Relaxed structures: Al4AsSb3

In Al4AsSb3, every Sb atom was replaced by N or P. Each began in the structure of Al4AsSb3, and the atoms and the lattice relaxed within its symmetry.

Al4AsSb3 (P3m1), relaxed in LDA (Quantum ESPRESSO):
{"group": "P3m1", "cell": {"a": 4.222, "c": 13.913}, "sites": [["Al", "1a", 0, 0, 0.2469], ["Al", "1a", 0, 0, 0.7616], ["Al", "1c", "2/3", "1/3", 0.5039], ["Al", "1c", "2/3", "1/3", 0.9893], ["As", "1a", 0, 0, 0.9384], ["Sb", "1a", 0, 0, 0.4368], ["Sb", "1c", "2/3", "1/3", 0.1796], ["Sb", "1c", "2/3", "1/3", 0.6937]]}

Al4AsSb3 (P3m1), relaxed in r2SCAN+D3(BJ) (GPAW):
{"group": "P3m1", "cell": {"a": 4.246, "c": 14.009}, "sites": [["Al", "1a", 0, 0, 0.2469], ["Al", "1a", 0, 0, 0.7618], ["Al", "1c", "2/3", "1/3", 0.504], ["Al", "1c", "2/3", "1/3", 0.9894], ["As", "1a", 0, 0, 0.9382], ["Sb", "1a", 0, 0, 0.4367], ["Sb", "1c", "2/3", "1/3", 0.1795], ["Sb", "1c", "2/3", "1/3", 0.6937]]}

Al4AsN3 (P3m1), unstable to distortion according to a learned potential, relaxed in PBEsol (VASP):
{"group": "P3m1", "cell": {"a": 3.053, "c": 13.018}, "sites": [["Al", "1a", 0, 0, 0.293], ["Al", "1a", 0, 0, 0.6813], ["Al", "1c", "2/3", "1/3", 0.0975], ["Al", "1c", "2/3", "1/3", 0.4865], ["As", "1a", 0, 0, 0.8761], ["N", "1a", 0, 0, 0.4385], ["N", "1c", "2/3", "1/3", 0.2453], ["N", "1c", "2/3", "1/3", 0.6321]]}

Al4AsN3 (P3m1), unstable to distortion according to a learned potential, relaxed in LDA (SIESTA):
{"group": "P3m1", "cell": {"a": 3.03, "c": 12.989}, "sites": [["Al", "1a", 0, 0, 0.2941], ["Al", "1a", 0, 0, 0.6805], ["Al", "1c", "2/3", "1/3", 0.0989], ["Al", "1c", "2/3", "1/3", 0.4866], ["As", "1a", 0, 0, 0.8737], ["N", "1a", 0, 0, 0.4387], ["N", "1c", "2/3", "1/3", 0.2464], ["N", "1c", "2/3", "1/3", 0.6313]]}

Al4AsP3 (P3m1), relaxed in LDA (Quantum ESPRESSO):
{"group": "P3m1", "cell": {"a": 3.869, "c": 12.713}, "sites": [["Al", "1a", 0, 0, 0.2519], ["Al", "1a", 0, 0, 0.7445], ["Al", "1c", "2/3", "1/3", 0.0057], ["Al", "1c", "2/3", "1/3", 0.4984], ["As", "1a", 0, 0, 0.9365], ["P", "1a", 0, 0, 0.4377], ["P", "1c", "2/3", "1/3", 0.1913], ["P", "1c", "2/3", "1/3", 0.6842]]}

Al4AsP3 (P3m1), relaxed in r2SCAN+D3(BJ) (GPAW):
{"group": "P3m1", "cell": {"a": 3.887, "c": 12.777}, "sites": [["Al", "1a", 0, 0, 0.2519], ["Al", "1a", 0, 0, 0.7448], ["Al", "1c", "2/3", "1/3", 0.0055], ["Al", "1c", "2/3", "1/3", 0.4985], ["As", "1a", 0, 0, 0.9366], ["P", "1a", 0, 0, 0.4376], ["P", "1c", "2/3", "1/3", 0.191], ["P", "1c", "2/3", "1/3", 0.6843]]}
